Relaxed structures: WMo3N4

One point defect at a time was put into WMo3N4: N vacancy (next to 6 Mo); Mo vacancy (site 1 of 2). The perfect cell has 32 atoms. Its lattice was held, and the atoms relaxed.

A neutral N vacancy (next to 6 Mo) in WMo3N4 (P-6m2), 32-atom cell, relaxed in PBEsol (Quantum ESPRESSO):
{"group": "P3m1", "cell": {"a": 5.671, "c": 11.347}, "sites": [["Mo", "1b", "1/3", "2/3", 0.2467], ["Mo", "1b", "1/3", "2/3", 0.7508], ["Mo", "1b", "1/3", "2/3", 0], ["Mo", "3d", 0.3331, 0.1666, 0.2483], ["Mo", "3d", 0.3338, 0.1669, 0.0017], ["Mo", "3d", 0.334, 0.167, 0.7526], ["N", "1a", 0, 0, 0.8841], ["N", "1c", "2/3", "1/3", 0.3796], ["N", "1c", "2/3", "1/3", 0.6195], ["N", "3d", 0.0026, 0.5013, 0.8782], ["N", "3d", 0.1657, 0.3315, 0.3793], ["N", "3d", 0.1667, 0.3334, 0.6187], ["N", "3d", 0.5008, 0.0017, 0.1212], ["W", "1b", "1/3", "2/3", 0.4987], ["W", "3d", 0.3333, 0.1666, 0.4998]]}

A neutral Mo vacancy (site 1 of 2) in WMo3N4 (P-6m2), 32-atom cell, relaxed in PBEsol (Quantum ESPRESSO):
{"group": "P-6m2", "cell": {"a": 5.671, "c": 11.347}, "sites": [["Mo", "2g", 0, 0, 0.2331], ["Mo", "3j", 0.0028, 0.5014, 0], ["Mo", "6n", 0.5022, 0.0044, 0.2465], ["N", "2h", "1/3", "2/3", 0.3806], ["N", "2i", "2/3", "1/3", 0.1166], ["N", "6n", 0.1674, 0.3348, 0.1237], ["N", "6n", 0.3339, 0.1669, 0.3821], ["W", "1b", 0, 0, 0.5], ["W", "3k", 0.5008, 0.0016, 0.5]]}
